Crystal record: Ca2LuCoO5 (Ima2)

The starting structure is that of Sr2ScGaO5 (Ima2), with Ga replaced by Co, Sc replaced by Lu, and Sr replaced by Ca.

Method
VASP relaxed the atoms and the lattice in PBE+U, with PBE PAW potentials (O, Ca_pv, Co, Lu_3), a 520 eV cutoff, Gaussian smearing of 0.05 eV, U = 3.32 eV on Co d and 4×4×4 k-points along the computed cell's own vectors. r2SCAN was run once at that geometry, with no U, from the same starting spins. The spins are collinear and spin–orbit coupling is left out, so no moment has an orbital part. An atom's moment is the part within a sphere round it, so the atoms' moments needn't add up to the cell's. In a test, such moments on V to Ni lay typically 0.2 to 0.4 μB from measured ordered moments. In a test, a search of spin orders like the one below ended with antiparallel spins for three in four known antiferromagnets, and with parallel ones for seven in eight ferromagnets.

Computing times, on virtual CPUs of a shared server
Method | k-points | Work | Runs | Total CPU time
PBE+U (VASP) | 4×4×4 | 1 cell of 18 atoms, relaxed | 30 | 11 h
r2SCAN (VASP) | 4×4×4 | 1 cell of 18 atoms, fixed geometry | 1 | 49 min
A total includes any relaxation, mostly from another method's geometry, and further runs for band edges, spin states, other properties or references, whose cells and meshes can differ.

A machine-learned potential finds that the relaxed structure, once disturbed, distorts and gains about 35 meV per atom or more. With the Lu_3 pseudopotential, Lu's bonds to O and F come out up to about 1% shorter than in all-electron runs with the same functional, and volumes up to 4% smaller. The PBE+U formation energy is against the pure elements, each relaxed by the same method but with no U on Co. It includes the fitted corrections of Wang et al. (2021) that the Materials Project uses: −0.687 eV for each O and −1.638 eV for each Co. In a test on known compounds, such values lay typically 0.05 eV per atom from measured enthalpies, and over 0.18 in one case of ten. It doesn't show whether the crystal is stable against other compounds.

Structure
The crystal is orthorhombic (Ima2). Its 18-atom cell in fractional coordinates:
a, b, c = 5.822, 5.718, 8.57 Å; α, β, γ = 70.51°, 70.14°, 90°
O 0.3112 0.7986 0.9108
O 0.222 0.2014 0.0892
O 0.722 0.2094 0.0892
O 0.8112 0.7906 0.9108
O 0.3509 0.4897 0.289
O 0.6398 0.5103 0.711
O 0.1398 0.2787 0.711
O 0.8509 0.7213 0.289
O 0.5173 0.0094 0.5
O 0.0173 0.9906 0.5
Ca 0.8888 0.3231 0.2642
Ca 0.1529 0.6769 0.7358
Ca 0.6529 0.0873 0.7358
Ca 0.3888 0.9127 0.2642
Co 0.7592 0.7563 0.5
Co 0.2592 0.2437 0.5
Lu 0.5133 0.5 0
Lu 0.0133 0 0

Spin moments in μB, in the same order of atoms:
PBE+U: 0.00 0.00 0.00 0.00 −0.26 0.26 −0.26 0.26 0.00 0.00 0.01 −0.01 0.01 −0.01 2.88 −2.88 0.00 0.00
r2SCAN: 0.00 0.00 0.00 0.00 −0.30 0.30 −0.30 0.30 0.00 0.00 0.01 −0.01 0.01 −0.01 2.81 −2.81 0.00 0.00

Results
Net spin moment of the 18-atom cell: PBE+U gives 0.00 μB, r2SCAN gives 0.00 μB
Formation energy: PBE+U gives −2.929 eV/atom
Volume: PBE+U gives 13.94 Å³ per atom

In PBE+U the state given has antiparallel spins that cancel, and a gap at the computed k-points. Its spins started with sizes of 0.6 μB on Co. The crystal was first relaxed from a start with parallel spins, and one other pattern of signs was then tried at that geometry. That lay 54 meV per atom of Co below the first state, so it was relaxed in its turn and is the one given. The first had parallel spins, with a net moment of 8.00 μB for this cell. An order that wasn't tried may lie lower. The relaxation kept the symmetry of the atoms and their starting spins. Any distortions of under 0.02 Å were then averaged out.